Relaxed structures: GeBiSbSe4

Biaxial strain was applied to a sheet of GeBiSbSe4 in its plane. Positive strain is tensile. Only the atoms relaxed in the strained cells.

A sheet of GeBiSbSe4, relaxed in PBEsol (VASP):
7
Lattice="3.991 0 0 -1.9955 3.4563 0 0 0 23.4782" pbc="T T F"
Se 0 0 6.539
Sb 1.995 1.152 8.084
Se 0 2.304 9.956
Bi 0 0 11.931
Se 1.995 1.152 13.606
Ge 0 2.304 15.652
Se 0 0 16.903

A sheet of GeBiSbSe4, relaxed in LDA (GPAW):
7
Lattice="3.9543 0 0 -1.9772 3.4245 0 0 0 23.4782" pbc="T T F"
Se 0 0 6.584
Sb 1.977 1.142 8.117
Se 0 2.283 9.977
Bi 0 0 11.94
Se 1.977 1.142 13.613
Ge 0 2.283 15.6
Se 0 0 16.841

A sheet of GeBiSbSe4, -1.2% biaxial strain in its plane, relaxed in PBEsol (VASP):
7
Lattice="3.9429 0 0 -1.9715 3.4147 0 0 0 23.4782" pbc="T T F"
Se 0 0 6.469
Sb 1.971 1.138 8.039
Se 0 2.276 9.93
Bi 0 0 11.934
Se 1.971 1.138 13.636
Ge 0 2.276 15.695
Se 0 0 16.967

A sheet of GeBiSbSe4, -1.2% biaxial strain in its plane, relaxed in LDA (GPAW):
7
Lattice="3.9068 0 0 -1.9534 3.3834 0 0 0 23.4782" pbc="T T F"
Se 0 0 6.518
Sb 1.953 1.128 8.076
Se 0 2.256 9.955
Bi 0 0 11.945
Se 1.953 1.128 13.644
Ge 0 2.256 15.636
Se 0 0 16.898

A sheet of GeBiSbSe4, +1.2% biaxial strain in its plane, relaxed in PBEsol (VASP):
7
Lattice="4.0387 0 0 -2.0194 3.4976 0 0 0 23.4782" pbc="T T F"
Se 0 0 6.6
Sb 2.019 1.166 8.121
Se 0 2.332 9.975
Bi 0 0 11.928
Se 2.019 1.166 13.576
Ge 0 2.332 15.62
Se 0 0 16.851

A sheet of GeBiSbSe4, +1.2% biaxial strain in its plane, relaxed in LDA (GPAW):
7
Lattice="4.0017 0 0 -2.0008 3.4655 0 0 0 23.4782" pbc="T T F"
Se 0 0 6.646
Sb 2.001 1.155 8.156
Se 0 2.31 9.998
Bi 0 0 11.937
Se 2.001 1.155 13.584
Ge 0 2.31 15.565
Se 0 0 16.785

A sheet of GeBiSbSe4, +2.4% biaxial strain in its plane, relaxed in PBEsol (VASP):
7
Lattice="4.0866 0 0 -2.0433 3.5391 0 0 0 23.4782" pbc="T T F"
Se 0 0 6.664
Sb 2.043 1.18 8.161
Se 0 2.359 9.997
Bi 0 0 11.927
Se 2.043 1.18 13.549
Ge 0 2.359 15.583
Se 0 0 16.789

A sheet of GeBiSbSe4, +2.4% biaxial strain in its plane, relaxed in LDA (GPAW):
7
Lattice="4.0491 0 0 -2.0246 3.5066 0 0 0 23.4782" pbc="T T F"
Se 0 0 6.708
Sb 2.025 1.169 8.195
Se 0 2.338 10.019
Bi 0 0 11.935
Se 2.025 1.169 13.554
Ge 0 2.338 15.531
Se 0 0 16.729
